Tetragonal GdCu9Sn4 from first principles

The starting structure is that of EuCu9Sn4 (I4/mcm), with Eu replaced by Gd.

VASP relaxed the atoms and the lattice in PBE+U, with PBE PAW potentials (Cu, Sn_d, Gd), a 520 eV cutoff, Gaussian smearing of 0.1 eV, U = 6 eV on Gd f and 4×4×4 k-points along the computed cell's own vectors. The spins are collinear and spin–orbit coupling is left out, so no moment has an orbital part. An atom's moment is the part within a sphere round it, so the atoms' moments needn't add up to the cell's. In a test, a search of spin orders like the one below ended with antiparallel spins for three in four known antiferromagnets, and with parallel ones for seven in eight ferromagnets.

Computing times, on virtual CPUs of a shared Intel Xeon server
Method | k-points | Work | Runs | Total CPU time
PBE+U (VASP) | 4×4×4 | 1 cell of 28 atoms, relaxed | 3 | 21 h
A total includes any relaxation, mostly from another method's geometry, and further runs for band edges, spin states, other properties or references, whose cells and meshes can differ.

The PBE+U formation energy is against the pure elements, each relaxed by the same method, and has no fitted corrections. In a test on known compounds, such values lay typically 0.05 eV per atom from measured enthalpies, and over 0.18 in one case of ten. It doesn't show whether the crystal is stable against other compounds.

Property | Method and value
Net spin moment of the 28-atom cell | PBE+U gives 14.41 μB
Formation energy | PBE+U gives −0.122 eV/atom
Volume | PBE+U gives 16.66 Å³ per atom

In PBE+U the state given has parallel spins, and no gap or one of under 0.1 eV. Its spins started with sizes of 7 μB on Gd. The crystal was first relaxed from a start with parallel spins, and one other pattern of signs was then tried at that geometry. The first state is the one given. The other had antiparallel spins that cancel, and lay within 1 meV per atom of Gd of it, above or below. So small a difference leaves the true order open. The relaxation kept the symmetry of the atoms and their starting spins. Any distortions of under 0.02 Å were then averaged out.

The crystal is tetragonal, I4/mcm (No. 140), with a = 8.662 Å, c = 12.433 Å. These and the sites are of the conventional cell, and the computed one has 28 atoms.

Element | Site | Position | Spin moment in PBE+U (μB)
Cu | 16l | 0.1078, 0.3922, 0.1733 | 0.00
Cu | 16k | 0.0542, 0.1995, 0 | 0.00
Cu | 4d | 0, 1/2, 0 | 0.00
Sn | 16l | 0.3138, 0.1862, 0.1278 | −0.01
Gd | 4a | 0, 0, 1/4 | 6.95